Monoclinic HfNb from first principles

HfNb was derived from HfTi (C2; itself made from Ti by substitution) by replacing Ti by Nb.

We optimised the atoms and lattice with plane-wave PBEsol in VASP, keeping the symmetry. For comparison we relaxed it with the machine-learned potential MACE-MPA-0.

Computing times, on virtual CPUs of a shared server
Method | k-points | One run
PBEsol (VASP) | 9×9×8 | 3 min on 4 CPUs
MACE-MPA-0 | n/a | under 1 s on 1 CPU
One run is the wall time to compute the 6-atom cell from scratch, at fixed geometry with those k-points, plus any analysis of its bands, orbitals and charges, which differs between methods.

The density of states is a broadened average over interpolated bands, and can be 20% or more from the value at the Fermi level itself.

The crystal is monoclinic (C2/m). Its primitive cell in extended XYZ format, in Å:
6
Lattice="5.1008 -2.3639 -0.0306 5.1008 2.3639 -0.0306 -3.4286 0 4.8184" pbc="T T T"
Nb 3.387 -0.788 2.379
Nb 4.888 -0.788 4.663
Nb 1.885 -0.788 0.095
Hf 5.007 1.576 2.275
Hf 5.101 -0.788 -0.031
Hf 1.766 1.576 2.482

At 0 K, MACE-MPA-0 finds no imaginary vibration in a supercell of 48 atoms. In PBEsol it is unstable against its elements.

Formation energy (eV/atom): PBEsol gives 0.044, MACE-MPA-0 gives 0.040
Volume per atom (Å³): PBEsol gives 19.28, MACE-MPA-0 gives 20.18
Bulk modulus (GPa): MACE-MPA-0 gives 115
Density of states at E_F (states/eV per atom): PBEsol gives 1.31

It has no band gap in PBEsol, and the states at the Fermi level are mainly Nb d and Hf d.